Relaxed structures: Zr6PtSb2

In Zr6PtSb2, one Sb atom in 12 was replaced by Ga, Pb or Bi. All runs used one cell of 54 atoms, in which the atoms and the lattice relaxed.

Zr6PtSb2 (P31m), relaxed in r2SCAN:
{"group": "P31m", "cell": {"a": 7.848, "c": 3.713}, "sites": [["Pt", "1a", 0, 0, 0.9994], ["Sb", "2b", "1/3", "2/3", 0.5001], ["Zr", "3c", 0, 0.4057, 0.0001], ["Zr", "3c", 0, 0.7495, 0.5001]]}

Zr6PtSb2 (P31m), relaxed in PBEsol:
{"group": "P31m", "cell": {"a": 7.782, "c": 3.66}, "sites": [["Pt", "1a", 0, 0, 0.0006], ["Sb", "2b", "1/3", "2/3", 0.4999], ["Zr", "3c", 0, 0.2522, 0.4999], ["Zr", "3c", 0, 0.595, 0]]}

Zr6PtSb2 (P31m), relaxed in HSE06:
{"group": "P31m", "cell": {"a": 7.824, "c": 3.69}, "sites": [["Pt", "1a", 0, 0, 0.9993], ["Sb", "2b", "1/3", "2/3", 0.5001], ["Zr", "3c", 0, 0.4052, 0.0001], ["Zr", "3c", 0, 0.7494, 0.5]]}

Ga substituting for Sb in Zr6PtSb2 (P31m), 1 in 12, relaxed in r2SCAN:
{"group": "R3", "cell": {"a": 13.584, "c": 22.2}, "sites": [["Ga", "3a", 0, 0, 0.75], ["Pt", "9b", 0, 0.3327, 0.667], ["Pt", "9b", 0.0006, 0.3335, 0.4997], ["Sb", "3a", 0, 0, 0.0834], ["Sb", "3a", 0, 0, 0.2501], ["Sb", "3a", 0, 0, 0.4166], ["Sb", "3a", 0, 0, 0.5848], ["Sb", "3a", 0, 0, 0.915], ["Sb", "9b", 0, 0.667, 0.4166], ["Sb", "9b", 0.001, 0.6674, 0.5833], ["Zr", "9b", 0.0624, 0.8662, 0.8316], ["Zr", "9b", 0.0625, 0.8663, 0.6685], ["Zr", "9b", 0.0627, 0.8654, 0.9999], ["Zr", "9b", 0.0627, 0.8652, 0.5], ["Zr", "9b", 0.063, 0.8646, 0.3331], ["Zr", "9b", 0.0632, 0.8649, 0.167], ["Zr", "9b", 0.167, 0.417, 0.0832], ["Zr", "9b", 0.167, 0.4171, 0.5832], ["Zr", "9b", 0.1671, 0.4165, 0.9164], ["Zr", "9b", 0.1674, 0.4173, 0.2504], ["Zr", "9b", 0.1676, 0.4169, 0.7501], ["Zr", "9b", 0.17, 0.4218, 0.4167]]}

Ga substituting for Sb in Zr6PtSb2 (P31m), 1 in 12, relaxed in PBEsol:
{"group": "R3", "cell": {"a": 13.465, "c": 21.892}, "sites": [["Ga", "3a", 0, 0, 0.75], ["Pt", "9b", 0.0007, 0.3336, 0.4997], ["Pt", "9b", 0.0007, 0.3339, 0.3338], ["Sb", "3a", 0, 0, 0.0835], ["Sb", "3a", 0, 0, 0.2501], ["Sb", "3a", 0, 0, 0.4165], ["Sb", "3a", 0, 0, 0.5847], ["Sb", "3a", 0, 0, 0.9151], ["Sb", "9b", 0.0001, 0.6671, 0.4167], ["Sb", "9b", 0.001, 0.6674, "7/12"], ["Zr", "9b", 0.0628, 0.8662, 0.8318], ["Zr", "9b", 0.0628, 0.8663, 0.6682], ["Zr", "9b", 0.0632, 0.8656, 0.9999], ["Zr", "9b", 0.0633, 0.8655, 0.5], ["Zr", "9b", 0.0636, 0.8649, 0.3331], ["Zr", "9b", 0.0637, 0.8651, 0.167], ["Zr", "9b", 0.1681, 0.4177, 0.5833], ["Zr", "9b", 0.1682, 0.4176, 0.0832], ["Zr", "9b", 0.1682, 0.4171, 0.9164], ["Zr", "9b", 0.1685, 0.4179, 0.2503], ["Zr", "9b", 0.1688, 0.4175, 0.7501], ["Zr", "9b", 0.1715, 0.4227, "5/12"]]}

Ga substituting for Sb in Zr6PtSb2 (P31m), 1 in 12, relaxed in HSE06:
{"group": "R3", "cell": {"a": 13.546, "c": 22.078}, "sites": [["Ga", "3a", 0, 0, 0.75], ["Pt", "9b", 0.0001, 0.3337, 0.1664], ["Pt", "9b", 0.0002, 0.3329, 0.6671], ["Sb", "3a", 0, 0, 0.0834], ["Sb", "3a", 0, 0, 0.25], ["Sb", "3a", 0, 0, 0.4165], ["Sb", "3a", 0, 0, 0.5849], ["Sb", "3a", 0, 0, 0.9149], ["Sb", "9b", 0.0005, 0.6668, 0.0833], ["Sb", "9b", 0.001, 0.6675, 0.5833], ["Zr", "9b", 0.0629, 0.866, 0.8317], ["Zr", "9b", 0.063, 0.8656, 0.9998], ["Zr", "9b", 0.0631, 0.8662, 0.6685], ["Zr", "9b", 0.0631, 0.8656, 0.5], ["Zr", "9b", 0.0634, 0.8648, 0.3329], ["Zr", "9b", 0.0636, 0.8651, 0.1672], ["Zr", "9b", 0.167, 0.4171, 0.5831], ["Zr", "9b", 0.167, 0.4164, 0.9164], ["Zr", "9b", 0.1671, 0.417, 0.0831], ["Zr", "9b", 0.1673, 0.4174, 0.2505], ["Zr", "9b", 0.1676, 0.417, 0.7502], ["Zr", "9b", 0.1697, 0.4213, 0.4167]]}

Pb substituting for Sb in Zr6PtSb2 (P31m), 1 in 12, relaxed in r2SCAN:
{"group": "R3", "cell": {"a": 13.615, "c": 22.259}, "sites": [["Pb", "3a", 0, 0, 0.75], ["Pt", "9b", 0, 0.3334, 0.6666], ["Pt", "9b", 0.0001, 0.3337, 0.8335], ["Sb", "3a", 0, 0, 0.083], ["Sb", "3a", 0, 0, 0.25], ["Sb", "3a", 0, 0, 0.4169], ["Sb", "3a", 0, 0, 0.5844], ["Sb", "3a", 0, 0, 0.9155], ["Sb", "9b", 0.0002, 0.6664, 0.75], ["Sb", "9b", 0.0002, 0.6674, 0.25], ["Zr", "9b", 0.0626, 0.8649, 0.5003], ["Zr", "9b", 0.0626, 0.8649, 0.3335], ["Zr", "9b", 0.0628, 0.865, 0.1666], ["Zr", "9b", 0.0629, 0.8651, 0.9996], ["Zr", "9b", 0.0642, 0.863, 0.6659], ["Zr", "9b", 0.0643, 0.863, 0.8341], ["Zr", "9b", 0.1659, 0.4153, 0.4168], ["Zr", "9b", 0.1671, 0.417, 0.2502], ["Zr", "9b", 0.1671, 0.4172, 0.7499], ["Zr", "9b", 0.1671, 0.4169, 0.0833], ["Zr", "9b", 0.1673, 0.4172, 0.9167], ["Zr", "9b", 0.1674, 0.417, 0.583]]}

Pb substituting for Sb in Zr6PtSb2 (P31m), 1 in 12, relaxed in PBEsol:
{"group": "R3", "cell": {"a": 13.499, "c": 21.946}, "sites": [["Pb", "3a", 0, 0, 0.75], ["Pt", "9b", 0.0001, 0.3332, 0.9999], ["Pt", "9b", 0.0001, 0.3338, 0.8336], ["Sb", "3a", 0, 0, 0.083], ["Sb", "3a", 0, 0, 0.25], ["Sb", "3a", 0, 0, 0.4169], ["Sb", "3a", 0, 0, 0.5844], ["Sb", "3a", 0, 0, 0.9156], ["Sb", "9b", 0.0002, 0.6664, 0.75], ["Sb", "9b", 0.0002, 0.6674, 0.25], ["Zr", "9b", 0.0631, 0.8652, 0.5003], ["Zr", "9b", 0.0632, 0.8652, 0.3335], ["Zr", "9b", 0.0633, 0.8653, 0.1666], ["Zr", "9b", 0.0634, 0.8653, 0.9996], ["Zr", "9b", 0.0647, 0.8632, 0.6659], ["Zr", "9b", 0.065, 0.8633, 0.8341], ["Zr", "9b", 0.1671, 0.4158, 0.4168], ["Zr", "9b", 0.1682, 0.4178, 0.7499], ["Zr", "9b", 0.1682, 0.4175, 0.0833], ["Zr", "9b", 0.1683, 0.4176, 0.2503], ["Zr", "9b", 0.1685, 0.4178, 0.9167], ["Zr", "9b", 0.1686, 0.4176, 0.5829]]}

Pb substituting for Sb in Zr6PtSb2 (P31m), 1 in 12, relaxed in HSE06:
{"group": "R3", "cell": {"a": 13.574, "c": 22.135}, "sites": [["Pb", "3a", 0, 0, 0.75], ["Pt", "9b", 0.0002, 0.3334, 0.9999], ["Pt", "9b", 0.0002, 0.3338, 0.8335], ["Sb", "3a", 0, 0, 0.0831], ["Sb", "3a", 0, 0, 0.25], ["Sb", "3a", 0, 0, 0.4169], ["Sb", "3a", 0, 0, 0.5843], ["Sb", "3a", 0, 0, 0.9156], ["Sb", "9b", 0.0001, 0.6671, 0.0833], ["Sb", "9b", 0.0002, 0.6674, 0.25], ["Zr", "9b", 0.063, 0.8651, 0.5003], ["Zr", "9b", 0.0631, 0.8651, 0.3336], ["Zr", "9b", 0.0632, 0.8652, 0.1666], ["Zr", "9b", 0.0632, 0.8652, 0.9996], ["Zr", "9b", 0.0646, 0.8634, 0.6658], ["Zr", "9b", 0.0648, 0.8633, 0.8342], ["Zr", "9b", 0.1658, 0.4153, 0.4168], ["Zr", "9b", 0.167, 0.4172, 0.7499], ["Zr", "9b", 0.1671, 0.417, 0.2502], ["Zr", "9b", 0.1671, 0.4168, 0.0833], ["Zr", "9b", 0.1673, 0.4172, 0.9167], ["Zr", "9b", 0.1674, 0.4171, 0.583]]}

Bi substituting for Sb in Zr6PtSb2 (P31m), 1 in 12, relaxed in r2SCAN:
{"group": "R3", "cell": {"a": 13.61, "c": 22.286}, "sites": [["Bi", "3a", 0, 0, 0.75], ["Pt", "9b", 0.0001, 0.3337, 0.8336], ["Pt", "9b", 0.0003, 0.3334, 0], ["Sb", "3a", 0, 0, 0.0831], ["Sb", "3a", 0, 0, 0.25], ["Sb", "3a", 0, 0, 0.4169], ["Sb", "3a", 0, 0, 0.5836], ["Sb", "3a", 0, 0, 0.9164], ["Sb", "9b", 0.0001, 0.667, 0.0833], ["Sb", "9b", 0.0002, 0.6675, 0.25], ["Zr", "9b", 0.0626, 0.8649, 0.3335], ["Zr", "9b", 0.0627, 0.8647, 0.5002], ["Zr", "9b", 0.0627, 0.8649, 0.1665], ["Zr", "9b", 0.0629, 0.8647, 0.9998], ["Zr", "9b", 0.0638, 0.8631, 0.6657], ["Zr", "9b", 0.0639, 0.8632, 0.8343], ["Zr", "9b", 0.1655, 0.4145, 0.4167], ["Zr", "9b", 0.1669, 0.417, 0.7499], ["Zr", "9b", 0.1669, 0.4168, 0.25], ["Zr", "9b", 0.1671, 0.4168, 0.0834], ["Zr", "9b", 0.1671, 0.4171, 0.9167], ["Zr", "9b", 0.1672, 0.4169, 0.5832]]}

Bi substituting for Sb in Zr6PtSb2 (P31m), 1 in 12, relaxed in PBEsol:
{"group": "R3", "cell": {"a": 13.495, "c": 21.97}, "sites": [["Bi", "3a", 0, 0, 0.75], ["Pt", "9b", 0.0001, 0.3337, 0.6666], ["Pt", "9b", 0.0001, 0.3337, 0.8336], ["Sb", "3a", 0, 0, 0.0831], ["Sb", "3a", 0, 0, 0.25], ["Sb", "3a", 0, 0, 0.4169], ["Sb", "3a", 0, 0, 0.5836], ["Sb", "3a", 0, 0, 0.9164], ["Sb", "9b", 0.0002, 0.667, 0.0833], ["Sb", "9b", 0.0002, 0.6675, 0.25], ["Zr", "9b", 0.0632, 0.8652, 0.3335], ["Zr", "9b", 0.0632, 0.865, 0.5002], ["Zr", "9b", 0.0633, 0.8652, 0.1665], ["Zr", "9b", 0.0634, 0.865, 0.9998], ["Zr", "9b", 0.0644, 0.8634, 0.6657], ["Zr", "9b", 0.0646, 0.8634, 0.8343], ["Zr", "9b", 0.1666, 0.4149, 0.4167], ["Zr", "9b", 0.168, 0.4176, 0.7499], ["Zr", "9b", 0.1681, 0.4174, 0.2501], ["Zr", "9b", 0.1682, 0.4174, 0.0834], ["Zr", "9b", 0.1683, 0.4178, 0.9167], ["Zr", "9b", 0.1685, 0.4175, 0.5831]]}

Bi substituting for Sb in Zr6PtSb2 (P31m), 1 in 12, relaxed in HSE06:
{"group": "R3", "cell": {"a": 13.571, "c": 22.146}, "sites": [["Bi", "3a", 0, 0, 0.75], ["Pt", "9b", 0.0001, 0.3337, 0.8336], ["Pt", "9b", 0.0003, 0.3334, 0.9999], ["Sb", "3a", 0, 0, 0.0831], ["Sb", "3a", 0, 0, 0.25], ["Sb", "3a", 0, 0, 0.4168], ["Sb", "3a", 0, 0, 0.5835], ["Sb", "3a", 0, 0, 0.9164], ["Sb", "9b", 0.0001, 0.6669, 0.0833], ["Sb", "9b", 0.0002, 0.6674, 0.25], ["Zr", "9b", 0.0631, 0.8651, 0.3335], ["Zr", "9b", 0.0631, 0.8649, 0.5002], ["Zr", "9b", 0.0631, 0.8651, 0.1665], ["Zr", "9b", 0.0633, 0.8649, 0.9998], ["Zr", "9b", 0.0642, 0.8634, 0.6656], ["Zr", "9b", 0.0643, 0.8635, 0.8343], ["Zr", "9b", 0.1656, 0.4145, 0.4167], ["Zr", "9b", 0.1669, 0.417, 0.7499], ["Zr", "9b", 0.167, 0.4169, 0.25], ["Zr", "9b", 0.1671, 0.4168, 0.0834], ["Zr", "9b", 0.1672, 0.4172, 0.9168], ["Zr", "9b", 0.1673, 0.4169, 0.5832]]}
